CrCoPAs (P3m1)

CrCoPAs was modelled from CrFePAs (P3m1; itself made from CrAs by substitution) by replacing Fe by Co.

Method
Quantum ESPRESSO relaxed the cell in PBEsol, with GBRV 1.5 ultrasoft PBEsol pseudopotentials, cutoffs of 40 Ry for the orbitals and 320 Ry for the density, and Gaussian smearing of 0.1 eV. That geometry also served for SCAN (VASP). A copy was also relaxed with the machine-learned potential MACE-MPA-0.

Computing times, on virtual CPUs of a shared server
Method | k-points | One run
PBEsol (Quantum ESPRESSO) | 12×12×7 | 88 s on 2 CPUs
SCAN (VASP) | 12×12×7 | not given
MACE-MPA-0 | n/a | under 1 s on 1 CPU
One run is the wall time to compute the 4-atom cell from scratch, at fixed geometry with those k-points, plus any analysis of its bands, orbitals and charges, which differs between methods.

A machine-learned potential finds that this structure, once disturbed, distorts and gains at least 35 meV per atom. The density of states is a broadened average over interpolated bands, and can be 20% or more from the value at the Fermi level itself. The properties listed below are for a state with no moment on Co or Cr. The formation energy's elemental references include orthorhombic P.

Structure
The crystal is trigonal (P3m1). Its primitive cell in JSON:
{"lattice_angstrom": [[3.2776, 0.0, 0.0], [-1.6388, 2.8385, 0.0], [0.0, 0.0, 5.4797]], "species": ["P", "Cr", "Co", "As"], "fractional": [[0.6667, 0.3333, 0.7704], [0.0, 0.0, 0.5128], [0.0, 0.0, 0.982], [0.3333, 0.6667, 0.2348]]}

Stability
At 0 K, MACE-MPA-0 finds it unstable, with imaginary vibration in a supercell of 16 atoms (down to 126i cm⁻¹).

Properties
Property | Method and value
Formation energy (eV/atom) | PBEsol gives −0.369, MACE-MPA-0 gives −0.328
Volume per atom (Å³) | PBEsol gives 12.75, MACE-MPA-0 gives 13.34
Bulk modulus (GPa) | MACE-MPA-0 gives 115
Density of states at E_F (states/eV per atom) | PBEsol gives 0.73, SCAN gives 0.66

It has no band gap in PBEsol, and the states at the Fermi level are mainly Cr d and Co d.